Relaxed structures: Sn4S3Se3Te2

In Sn4S3Se3Te2, one S atom in 6 (site 3 of 3) was replaced by P or As. All runs used one cell of 24 atoms, in which the atoms and the lattice relaxed.

Sn4S3Se3Te2 (Pm), relaxed in r2SCAN+D3(BJ):
{"group": "Pm", "cell": {"a": 6.611, "b": 3.824, "c": 12.596, "beta": 90.27}, "sites": [["S", "1a", 0.1638, 0, 0.7559], ["S", "1a", 0.5, 0, 0.9798], ["S", "1a", 0.5013, 0, 0.5057], ["Se", "1b", 0.0056, 0.5, 0.5176], ["Se", "1b", 0.6625, 0.5, 0.7417], ["Se", "1b", 0.9981, 0.5, 0.9926], ["Sn", "1a", 0.1713, 0, 0.3912], ["Sn", "1a", 0.8309, 0, 0.8663], ["Sn", "1b", 0.3313, 0.5, 0.8675], ["Sn", "1b", 0.6669, 0.5, 0.394], ["Te", "1a", 0.8316, 0, 0.2448], ["Te", "1b", 0.3368, 0.5, 0.2429]]}

Sn4S3Se3Te2 (Pm), relaxed in rVV10:
{"group": "Pm", "cell": {"a": 6.757, "b": 3.906, "c": 12.412, "beta": 90.28}, "sites": [["S", "1a", 0.1645, 0, 0.7498], ["S", "1a", 0.4992, 0, 0.5134], ["S", "1a", 0.5004, 0, 0.9831], ["Se", "1b", 0.0064, 0.5, 0.5254], ["Se", "1b", 0.6628, 0.5, 0.7347], ["Se", "1b", 0.9987, 0.5, 0.9975], ["Sn", "1a", 0.1705, 0, 0.3921], ["Sn", "1a", 0.8314, 0, 0.8646], ["Sn", "1b", 0.3316, 0.5, 0.8661], ["Sn", "1b", 0.666, 0.5, 0.3988], ["Te", "1a", 0.8272, 0, 0.2386], ["Te", "1b", 0.3412, 0.5, 0.2358]]}

Sn4S3Se3Te2 (Pm), relaxed in HSE06+D3(BJ):
{"group": "Pm", "cell": {"a": 6.536, "b": 3.783, "c": 12.058, "beta": 90.14}, "sites": [["S", "1a", 0.1642, 0, 0.7532], ["S", "1a", 0.499, 0, 0.9855], ["S", "1a", 0.5001, 0, 0.5088], ["Se", "1b", 0.0068, 0.5, 0.5204], ["Se", "1b", 0.6622, 0.5, 0.7384], ["Se", "1b", 0.9969, 0.5, 0.9988], ["Sn", "1a", 0.1717, 0, 0.3883], ["Sn", "1a", 0.8304, 0, 0.8673], ["Sn", "1b", 0.3308, 0.5, 0.8689], ["Sn", "1b", 0.6675, 0.5, 0.3933], ["Te", "1a", 0.8311, 0, 0.24], ["Te", "1b", 0.339, 0.5, 0.2371]]}

P substituting for S (site 3 of 3) in Sn4S3Se3Te2 (Pm), 1 in 6, relaxed in r2SCAN+D3(BJ):
24
Lattice="-6.5812 3.8053 0.0012 6.5812 3.8053 -0.0012 0.0025 -3.8053 -12.7117" pbc="T T T"
Se 0.036 -1.915 -12.604
Se 0.036 1.915 -12.604
S -3.277 0 -12.432
S 3.317 0 -12.448
Sn -2.165 -1.903 -11.02
Sn -5.456 0 -10.993
Sn 1.127 0 -11.02
Sn -2.165 1.903 -11.02
S -1.065 0 -9.614
S -1.075 3.805 -9.605
Se -4.355 1.911 -9.428
Se 2.226 1.894 -9.43
Se -0.064 -1.914 -6.558
Se -0.064 1.914 -6.558
P -3.286 0 -6.494
S 3.301 0 -6.417
Sn -4.37 1.855 -5.077
Sn 2.212 1.95 -5.078
Sn -1.198 0 -5.002
Sn -1.138 3.805 -4.963
Te 1.104 0 -3.219
Te 1.071 3.805 -3.053
Te -2.23 1.941 -3.016
Te 4.351 1.865 -3.018

P substituting for S (site 3 of 3) in Sn4S3Se3Te2 (Pm), 1 in 6, relaxed in rVV10:
24
Lattice="-6.7329 3.8864 0.008 6.7329 3.8864 -0.008 0.0156 -3.8864 -12.4895" pbc="T T T"
Se 0.039 -1.962 -12.444
Se 0.039 1.962 -12.444
S 3.4 0 -12.278
S -3.351 0 -12.246
Sn -2.208 -1.944 -10.803
Sn -5.579 0 -10.766
Sn 1.155 0 -10.806
Sn -2.208 1.944 -10.803
S -1.089 0 -9.362
S -1.099 3.886 -9.352
Se -4.446 1.949 -9.156
Se 2.287 1.938 -9.164
Se -0.072 -1.938 -6.54
P -3.318 0 -6.498
Se -0.072 1.938 -6.54
S 3.401 0 -6.419
Sn -4.459 1.898 -5.072
Sn 2.274 1.988 -5.08
Sn -1.218 0 -4.899
Sn -1.145 3.886 -4.899
Te 1.201 0 -3.08
Te 4.409 1.877 -2.874
Te -2.324 2.01 -2.866
Te 1.151 3.886 -2.933

P substituting for S (site 3 of 3) in Sn4S3Se3Te2 (Pm), 1 in 6, relaxed in r2SCAN+rVV10:
24
Lattice="-6.5842 3.8066 0.0009 6.5842 3.8066 -0.0009 0.0019 -3.8066 -12.7253" pbc="T T T"
Se 0.034 -1.916 -12.619
Se 0.034 1.916 -12.619
S 3.316 0 -12.463
S -3.281 0 -12.447
Sn -2.168 -1.904 -11.033
Sn -5.461 0 -11.005
Sn 1.125 0 -11.033
Sn -2.168 1.904 -11.033
S -1.067 0 -9.623
S -1.078 3.807 -9.614
Se -4.359 1.912 -9.438
Se 2.225 1.894 -9.439
Se -0.063 -1.915 -6.565
Se -0.063 1.915 -6.565
P -3.284 0 -6.503
S 3.305 0 -6.424
Sn -4.37 1.856 -5.083
Sn 2.214 1.951 -5.084
Sn -1.196 0 -5.006
Sn -1.136 3.807 -4.968
Te 1.107 0 -3.221
Te 1.073 3.807 -3.055
Te -2.23 1.942 -3.018
Te 4.354 1.865 -3.019

P substituting for S (site 3 of 3) in Sn4S3Se3Te2 (Pm), 1 in 6, relaxed in HSE06+D3(BJ):
24
Lattice="-6.4902 3.7566 0.0025 6.4902 3.7566 -0.0025 0.005 -3.7566 -12.1874" pbc="T T T"
Se 0.034 -1.895 -12.148
Se 0.034 1.895 -12.148
S -3.24 0 -11.974
S 3.266 0 -11.998
Sn -2.139 -1.879 -10.572
Sn 1.107 0 -10.572
Sn -2.139 1.879 -10.572
Sn -5.386 0 -10.532
S -1.054 0 -9.176
S -1.071 3.757 -9.162
Se -4.295 1.89 -8.984
Se 2.195 1.867 -8.987
Se -0.069 -1.886 -6.335
P -3.215 0 -6.285
Se -0.069 1.886 -6.335
S 3.27 0 -6.208
Sn -4.302 1.83 -4.884
Sn 2.188 1.927 -4.887
Sn -1.177 0 -4.762
Sn -1.113 3.757 -4.743
Te 1.115 0 -3.028
Te 1.083 3.757 -2.87
Te 4.282 1.833 -2.822
Te -2.208 1.924 -2.82

As substituting for S (site 3 of 3) in Sn4S3Se3Te2 (Pm), 1 in 6, relaxed in r2SCAN+D3(BJ):
24
Lattice="-6.5979 3.8155 -0.0046 6.5979 3.8155 0.0046 -0.008 -3.8155 -12.7175" pbc="T T T"
Se 0.02 -1.923 -12.609
Se 0.02 1.923 -12.609
S 3.313 0 -12.451
S -3.301 0 -12.437
Sn -2.187 -1.909 -11.029
Sn -5.487 0 -11.004
Sn 1.112 0 -11.036
Sn -2.187 1.909 -11.029
S -1.083 0 -9.628
S -1.095 3.815 -9.614
Se -4.385 1.921 -9.444
Se 2.213 1.895 -9.439
As -3.279 0 -6.598
Se -0.062 -1.913 -6.547
Se -0.062 1.913 -6.547
S 3.307 0 -6.405
Sn -4.384 1.874 -5.064
Sn 2.214 1.942 -5.059
Sn -1.182 0 -4.97
Sn -1.138 3.815 -4.973
Te 1.111 0 -3.203
Te 1.068 3.815 -3.053
Te 4.368 1.859 -3.009
Te -2.23 1.956 -3.014

As substituting for S (site 3 of 3) in Sn4S3Se3Te2 (Pm), 1 in 6, relaxed in rVV10:
24
Lattice="-6.7619 3.8994 0.0046 6.7619 3.8994 -0.0046 0.0094 -3.8994 -12.4523" pbc="T T T"
Se 0.021 -1.975 -12.408
Se 0.021 1.975 -12.408
S -3.382 0 -12.204
S 3.407 0 -12.242
Sn -2.233 -1.953 -10.769
Sn 1.143 0 -10.786
Sn -2.233 1.953 -10.769
Sn -5.619 0 -10.729
S -1.111 0 -9.333
S -1.12 3.899 -9.319
Se 2.282 1.942 -9.128
Se -4.48 1.958 -9.123
As -3.299 0 -6.611
Se -0.069 -1.928 -6.516
Se -0.069 1.928 -6.516
S 3.418 0 -6.4
Sn -4.478 1.921 -5.044
Sn 2.284 1.978 -5.048
Sn -1.139 3.899 -4.914
Sn -1.199 0 -4.828
Te 1.214 0 -3.06
Te 4.436 1.856 -2.851
Te 1.149 3.899 -2.926
Te -2.326 2.044 -2.847

As substituting for S (site 3 of 3) in Sn4S3Se3Te2 (Pm), 1 in 6, relaxed in r2SCAN+rVV10:
24
Lattice="-6.6027 3.8174 -0.0043 6.6027 3.8174 0.0043 -0.0074 -3.8174 -12.7233" pbc="T T T"
Se 0.019 -1.924 -12.617
Se 0.019 1.924 -12.617
S 3.315 0 -12.46
S -3.305 0 -12.444
Sn -2.189 -1.91 -11.034
Sn -5.492 0 -11.008
Sn 1.112 0 -11.041
Sn -2.189 1.91 -11.034
S -1.085 0 -9.63
S -1.097 3.817 -9.616
Se -4.389 1.922 -9.446
Se 2.214 1.896 -9.441
Se -0.06 -1.912 -6.552
As -3.279 0 -6.602
Se -0.06 1.912 -6.552
S 3.31 0 -6.411
Sn -4.385 1.875 -5.066
Sn 2.217 1.942 -5.061
Sn -1.181 0 -4.969
Sn -1.137 3.817 -4.978
Te 1.115 0 -3.201
Te 1.069 3.817 -3.054
Te 4.372 1.857 -3.009
Te -2.231 1.96 -3.014

As substituting for S (site 3 of 3) in Sn4S3Se3Te2 (Pm), 1 in 6, relaxed in HSE06+D3(BJ):
24
Lattice="-6.504 3.7681 -0.0048 6.504 3.7681 0.0048 -0.0086 -3.7681 -12.1961" pbc="T T T"
Se 0.019 -1.905 -12.156
Se 0.019 1.905 -12.156
S -3.26 0 -11.978
S 3.266 0 -12.004
Sn -2.157 -1.886 -10.581
Sn 1.095 0 -10.595
Sn -2.157 1.886 -10.581
Sn -5.412 0 -10.543
S -1.066 0 -9.192
S -1.088 3.768 -9.17
Se -4.323 1.903 -9.002
Se 2.181 1.865 -8.997
As -3.208 0 -6.392
Se -0.075 -1.88 -6.327
Se -0.075 1.88 -6.327
S 3.264 0 -6.203
Sn -4.323 1.848 -4.876
Sn 2.181 1.92 -4.871
Sn -1.122 3.768 -4.765
Sn -1.171 0 -4.721
Te 1.125 0 -3.01
Te 1.069 3.768 -2.873
Te 4.292 1.822 -2.813
Te -2.212 1.946 -2.817
